Relaxed structures: Cu2HgSiSeS2Te

A uniaxial stress strained Cu2HgSiSeS2Te along [100]. Positive strain is tensile. Indices refer to the conventional cell of the ordered crystal (Cm). The atoms and the rest of the lattice relaxed, so that the only stress is the imposed one.

Cu2HgSiSeS2Te (Cm), -0.5% uniaxial strain along [100], relaxed in HSE06:
{"group": "Cm", "cell": {"a": 8.134, "b": 8.067, "c": 6.754, "beta": 125.95}, "sites": [["Cu", "4b", 0.4889, 0.2625, 0.9796], ["Hg", "2a", 0.4997, 0, 0.5078], ["S", "4b", 0.1408, 0.2161, 0.775], ["Se", "2a", 0.1058, 0, 0.2646], ["Si", "2a", 0.0336, 0, 0.5459], ["Te", "2a", 0.1553, 0.5, 0.2456]]}

Cu2HgSiSeS2Te (Cm), -0.5% uniaxial strain along [100], relaxed in PBEsol:
{"group": "Cm", "cell": {"a": 8.01, "b": 7.987, "c": 6.651, "beta": 125.85}, "sites": [["Cu", "4b", 0.4877, 0.2625, 0.9773], ["Hg", "2a", 0.0048, 0.5, 0.5205], ["S", "4b", 0.1447, 0.2184, 0.7822], ["Se", "2a", 0.103, 0, 0.2527], ["Si", "2a", 0.0325, 0, 0.5427], ["Te", "2a", 0.1487, 0.5, 0.2384]]}

Cu2HgSiSeS2Te (Cm), -0.5% uniaxial strain along [100], relaxed in r2SCAN:
{"group": "Cm", "cell": {"a": 8.105, "b": 8.087, "c": 6.686, "beta": 126.09}, "sites": [["Cu", "4b", 0.4891, 0.2615, 0.9786], ["Hg", "2a", 0.4996, 0, 0.5114], ["S", "4b", 0.1442, 0.2159, 0.7801], ["Se", "2a", 0.1011, 0, 0.256], ["Si", "2a", 0.0341, 0, 0.5465], ["Te", "2a", 0.1524, 0.5, 0.2419]]}

Cu2HgSiSeS2Te (Cm), -1% uniaxial strain along [100], relaxed in HSE06:
{"group": "Cm", "cell": {"a": 8.093, "b": 8.064, "c": 6.757, "beta": 125.73}, "sites": [["Cu", "4b", 0.489, 0.2627, 0.9801], ["Hg", "2a", 0.001, 0.5, 0.5096], ["S", "4b", 0.1403, 0.216, 0.7743], ["Se", "2a", 0.1061, 0, 0.2645], ["Si", "2a", 0.0332, 0, 0.5453], ["Te", "2a", 0.1548, 0.5, 0.2449]]}

Cu2HgSiSeS2Te (Cm), -1% uniaxial strain along [100], relaxed in PBEsol:
{"group": "Cm", "cell": {"a": 7.97, "b": 7.985, "c": 6.655, "beta": 125.63}, "sites": [["Cu", "4b", 0.4879, 0.2627, 0.9778], ["Hg", "2a", 0.0059, 0.5, 0.5222], ["S", "4b", 0.1442, 0.2183, 0.7814], ["Se", "2a", 0.1033, 0, 0.2525], ["Si", "2a", 0.0321, 0, 0.5421], ["Te", "2a", 0.1482, 0.5, 0.2378]]}

Cu2HgSiSeS2Te (Cm), -1% uniaxial strain along [100], relaxed in r2SCAN:
{"group": "Cm", "cell": {"a": 8.064, "b": 8.084, "c": 6.69, "beta": 125.86}, "sites": [["Cu", "4b", 0.4892, 0.2617, 0.9791], ["Hg", "2a", 0.001, 0.5, 0.5136], ["S", "4b", 0.1437, 0.2158, 0.7793], ["Se", "2a", 0.1015, 0, 0.2559], ["Si", "2a", 0.0337, 0, 0.5458], ["Te", "2a", 0.1518, 0.5, 0.2412]]}

Cu2HgSiSeS2Te (Cm), -1.5% uniaxial strain along [100], relaxed in HSE06:
{"group": "Cm", "cell": {"a": 8.053, "b": 8.059, "c": 6.762, "beta": 125.51}, "sites": [["Cu", "4b", 0.4893, 0.2629, 0.9807], ["Hg", "2a", 0.0025, 0.5, 0.5119], ["S", "4b", 0.1398, 0.2159, 0.7734], ["Se", "2a", 0.1064, 0, 0.2644], ["Si", "2a", 0.0327, 0, 0.5446], ["Te", "2a", 0.1541, 0.5, 0.2441]]}

Cu2HgSiSeS2Te (Cm), -1.5% uniaxial strain along [100], relaxed in PBEsol:
{"group": "Cm", "cell": {"a": 7.93, "b": 7.983, "c": 6.658, "beta": 125.41}, "sites": [["Cu", "4b", 0.488, 0.263, 0.9785], ["Hg", "2a", 0.0074, 0.5, 0.5241], ["S", "4b", 0.1436, 0.2181, 0.7806], ["Se", "2a", 0.1038, 0, 0.2525], ["Si", "2a", 0.0318, 0, 0.5415], ["Te", "2a", 0.1476, 0.5, 0.2369]]}

Cu2HgSiSeS2Te (Cm), -1.5% uniaxial strain along [100], relaxed in r2SCAN:
{"group": "Cm", "cell": {"a": 8.024, "b": 8.08, "c": 6.693, "beta": 125.64}, "sites": [["Cu", "4b", 0.4892, 0.262, 0.9795], ["Hg", "2a", 0.0029, 0.5, 0.5162], ["S", "4b", 0.1431, 0.2156, 0.7785], ["Se", "2a", 0.1022, 0, 0.2559], ["Si", "2a", 0.0332, 0, 0.5448], ["Te", "2a", 0.1511, 0.5, 0.2403]]}

Cu2HgSiSeS2Te (Cm), -1.5% uniaxial strain along [100], other dimensions held, relaxed in HSE06:
{"group": "Cm", "cell": {"a": 8.053, "b": 8.067, "c": 6.719, "beta": 125.76}, "sites": [["Cu", "4b", 0.4891, 0.2631, 0.9807], ["Hg", "2a", 0.0029, 0.5, 0.5126], ["S", "4b", 0.1401, 0.2159, 0.7741], ["Se", "2a", 0.1062, 0, 0.2633], ["Si", "2a", 0.0328, 0, 0.5447], ["Te", "2a", 0.1536, 0.5, 0.2431]]}

Cu2HgSiSeS2Te (Cm), -1.5% uniaxial strain along [100], other dimensions held, relaxed in PBEsol:
{"group": "Cm", "cell": {"a": 7.93, "b": 7.989, "c": 6.613, "beta": 125.67}, "sites": [["Cu", "4b", 0.4878, 0.263, 0.9783], ["Hg", "2a", 0.0078, 0.5, 0.525], ["S", "4b", 0.1438, 0.2181, 0.7811], ["Se", "2a", 0.1037, 0, 0.2516], ["Si", "2a", 0.0319, 0, 0.5415], ["Te", "2a", 0.1472, 0.5, 0.2362]]}

Cu2HgSiSeS2Te (Cm), -1.5% uniaxial strain along [100], other dimensions held, relaxed in r2SCAN:
{"group": "Cm", "cell": {"a": 8.024, "b": 8.09, "c": 6.648, "beta": 125.9}, "sites": [["Cu", "4b", 0.4892, 0.262, 0.9796], ["Hg", "2a", 0.0027, 0.5, 0.5168], ["S", "4b", 0.1435, 0.2156, 0.779], ["Se", "2a", 0.1017, 0, 0.2546], ["Si", "2a", 0.0333, 0, 0.545], ["Te", "2a", 0.1507, 0.5, 0.2397]]}
